Relaxed structures: GeSiP2

Sheets with different numbers of layers were taken from layered GeSiP2, stacked as in the bulk. Each sheet stands free in vacuum, and its atoms and in-plane lattice relaxed.

A sheet of GeSiP2 (Cm), 1 layer, relaxed in PBE+D3(BJ) (GPAW):
12
Lattice="3.5656 0 0 -1.7828 10.3784 0 0 0 17.831" pbc="T T F"
P 1.783 2.409 6.491
P 0 5.713 7.324
P 1.783 9.488 7.283
Ge 0 3.378 7.661
Ge 1.783 0.514 7.889
Si 1.783 5.997 8.734
Ge 1.783 8.311 9.348
Si 0 3.424 10.065
Si 1.783 0.593 10.303
P 1.783 4.732 10.649
P 0 8.774 10.818
P 0 1.564 11.351

A sheet of GeSiP2 (Cm), 2 layers, relaxed in PBE+D3(BJ) (GPAW):
24
Lattice="3.5795 0 0 -1.7898 10.4408 0 0 0 24.0017" pbc="T T F"
P 1.79 2.425 6.422
P 1.79 9.547 7.214
P 0 5.751 7.269
Ge 0 3.405 7.58
Ge 1.79 0.515 7.81
Si 1.79 6.036 8.676
Ge 1.79 8.361 9.283
Si 0 3.427 9.977
Si 1.79 0.621 10.218
P 1.79 4.723 10.561
P 0 8.862 10.732
P 0 1.577 11.266
P 0 6.414 12.739
P 1.79 3.117 13.543
P 1.79 9.709 13.585
Ge 1.79 7.375 13.907
Ge 0 4.517 14.138
Si 0 10.013 14.986
Ge 1.79 1.899 15.591
Si 1.79 7.424 16.307
Si 0 4.574 16.546
P 0 8.729 16.891
P 0 2.37 17.056
P 1.79 5.552 17.582
